Tetragonal Cd2SiTe4 from first principles

This crystal was built from Mg2SiTe4 (I-42m) by replacing Mg by Cd.

How was it computed?
We optimised the atoms and lattice with plane-wave r2SCAN in our DFT code, keeping the symmetry. We then ran the hybrid HSE06 (VASP) and PBEsol+SOC (VASP) on the result. For comparison we relaxed it with PBEsol (our DFT code).

Computing times, on virtual CPUs of a shared AMD EPYC server
Method | k-points | One run
r2SCAN (our DFT code) | 5×5×5 | 67 s on 1 CPU
PBEsol (our DFT code) | 5×5×5 | 36 s on 1 CPU
PBEsol+SOC (VASP) | 5×5×5 | not given
r2SCAN+D4 (our DFT code) | 5×5×5 | 33 s on 1 CPU
revM11 (VASP) | 3×3×3 | not given
HSE06 (VASP) | 3×3×3 | not given
One run is the wall time to compute the 7-atom cell from scratch, at fixed geometry with those k-points, plus any analysis of its bands, orbitals and charges, which differs between methods.

Where are the atoms?
Tetragonal, I-42m (No. 121), with a = 6.571 Å, c = 11.331 Å
Cd 4d (0, 1/2, 1/4)
Si 2a (0, 0, 0)
Te 8i (0.261, 0.261, 0.3945)

Cd has 4 Te at 2.84 Å; Si has 4 Te at 2.52 Å.

What does the calculation predict?
Property | Method and value
Band gap (eV) | r2SCAN gives 1.88, HSE06 gives 2.24, PBEsol gives 1.50, PBEsol+SOC gives 1.19
Formation energy (eV/atom) | r2SCAN gives −0.357, PBEsol gives −0.215
Volume per atom (Å³) | r2SCAN gives 34.94, PBEsol gives 33.27
Mean static permittivity | r2SCAN gives 10.4, PBEsol gives 11.5
Bulk modulus (GPa) | PBEsol gives 26
Harmonic-mean electron mass (m_e) | r2SCAN gives 0.191
Harmonic-mean hole mass (m_e) | r2SCAN gives 0.52
Long-wavelength refractive index | r2SCAN gives 2.71, PBEsol gives 2.96
Shear modulus (GPa) | PBEsol gives 12
Debye temperature from elasticity (K) | PBEsol gives 154
Highest TO phonon at Γ (cm⁻¹) | r2SCAN gives 360, PBEsol gives 359

In r2SCAN the valence edge is mainly Te p. revM11 typically makes a semiconductor's gap 4.3 eV too wide. The hybrid revM11 in the program VASP disagrees on the band gap, giving 6.30 eV. Local-orbital LDA in the program CP2K disagrees on the harmonic-mean electron mass, giving 0.750 m_e.

What is known of its stability?
At 0 K, r2SCAN finds no imaginary vibration at the zone centre.